Relaxed structures: HfTiS2Se2

In HfTiS2Se2, a fraction x of the Ti atoms was replaced by Sn. Every composition used one cell of 12 atoms with 2 of these sites, and the atoms and the lattice relaxed.

HfTiS2Se2 (started in P-3m1), relaxed in rVV10 (doubtful: it relaxed to a cell whose proportions differ from the given one's by over 8%):
{"group": "C2/m", "cell": {"a": 6.281, "b": 3.622, "c": 11.891, "beta": 90.03}, "sites": [["Hf", "2a", 0, 0, 0], ["S", "4i", 0.1667, 0.5, 0.3865], ["Se", "4i", 0.1667, 0.5, 0.8602], ["Ti", "2c", 0, 0, 0.5]]}

HfTiS2Se2 (P-3m1), relaxed in r2SCAN+rVV10:
{"group": "P-3m1", "cell": {"a": 3.591, "c": 11.904}, "sites": [["Hf", "1a", 0, 0, 0], ["S", "2d", "1/3", "2/3", 0.388], ["Se", "2d", "1/3", "2/3", 0.8633], ["Ti", "1b", 0, 0, 0.5]]}

HfTiS2Se2 (started in P-3m1), relaxed in HSE06+D3(BJ):
{"group": "C2/m", "cell": {"a": 6.13, "b": 3.541, "c": 11.437, "beta": 90.01}, "sites": [["Hf", "2a", 0, 0, 0], ["S", "4i", 0.1667, 0.5, 0.6161], ["Se", "4i", 0.1666, 0.5, 0.1432], ["Ti", "2c", 0, 0, 0.5]]}

Hf2TiSnS4Se4 (C2/m), relaxed in r2SCAN+D3(BJ):
{"group": "C2/m", "cell": {"a": 24.772, "b": 3.635, "c": 6.375, "beta": 104.69}, "sites": [["Hf", "4i", 0.2498, 0.5, 0.75], ["S", "4i", 0.0569, 0.5, 0.9041], ["S", "4i", 0.0584, 0, 0.3801], ["Se", "4i", 0.1832, 0, 0.8524], ["Se", "4i", 0.1834, 0.5, 0.3517], ["Sn", "2d", 0, 0.5, 0.5], ["Ti", "2a", 0, 0, 0]]}

Hf2TiSnS4Se4 (C2/m), relaxed in rVV10 (doubtful: it relaxed to a cell whose proportions differ from the given one's by over 8%):
{"group": "C2/m", "cell": {"a": 24.568, "b": 3.687, "c": 6.481, "beta": 105.08}, "sites": [["Hf", "4i", 0.2496, 0.5, 0.7498], ["S", "4i", 0.0583, 0.5, 0.9081], ["S", "4i", 0.0601, 0, 0.3758], ["Se", "4i", 0.1813, 0, 0.8511], ["Se", "4i", 0.1818, 0.5, 0.3499], ["Sn", "2d", 0, 0.5, 0.5], ["Ti", "2a", 0, 0, 0]]}

Hf2TiSnS4Se4 (C2/m), relaxed in r2SCAN+rVV10:
{"group": "C2/m", "cell": {"a": 24.822, "b": 3.637, "c": 6.379, "beta": 104.66}, "sites": [["Hf", "4i", 0.2498, 0, 0.25], ["S", "4i", 0.0569, 0, 0.4041], ["S", "4i", 0.0584, 0.5, 0.8799], ["Se", "4i", 0.1833, 0.5, 0.3525], ["Se", "4i", 0.1835, 0, 0.8518], ["Sn", "2a", 0, 0, 0], ["Ti", "2d", 0, 0.5, 0.5]]}

Hf2TiSnS4Se4 (C2/m), relaxed in HSE06+D3(BJ):
{"group": "C2/m", "cell": {"a": 23.927, "b": 3.591, "c": 6.293, "beta": 104.96}, "sites": [["Hf", "4i", 0.2497, 0, 0.25], ["S", "4i", 0.0589, 0, 0.4068], ["S", "4i", 0.0603, 0.5, 0.8819], ["Se", "4i", 0.1801, 0.5, 0.3497], ["Se", "4i", 0.1805, 0, 0.8489], ["Sn", "2a", 0, 0, 0], ["Ti", "2d", 0, 0.5, 0.5]]}

HfSnS2Se2 (P-3m1), relaxed in r2SCAN+D3(BJ):
{"group": "P-3m1", "cell": {"a": 3.707, "c": 12.107}, "sites": [["Hf", "1a", 0, 0, 0], ["S", "2d", "1/3", "2/3", 0.3806], ["Se", "2d", "1/3", "2/3", 0.8699], ["Sn", "1b", 0, 0, 0.5]]}

HfSnS2Se2 (started in P-3m1), relaxed in rVV10 (doubtful: it relaxed to a cell whose proportions differ from the given one's by over 8%):
{"group": "C2/m", "cell": {"a": 6.527, "b": 3.77, "c": 11.999, "beta": 90.0}, "sites": [["Hf", "2a", 0, 0, 0], ["S", "4i", 0.1667, 0.5, 0.3765], ["Se", "4i", 0.1666, 0.5, 0.8668], ["Sn", "2c", 0, 0, 0.5]]}

HfSnS2Se2 (P-3m1), relaxed in HSE06+D3(BJ):
{"group": "P-3m1", "cell": {"a": 3.667, "c": 11.657}, "sites": [["Hf", "1a", 0, 0, 0], ["S", "2d", "1/3", "2/3", 0.6231], ["Se", "2d", "1/3", "2/3", 0.1361], ["Sn", "1b", 0, 0, 0.5]]}
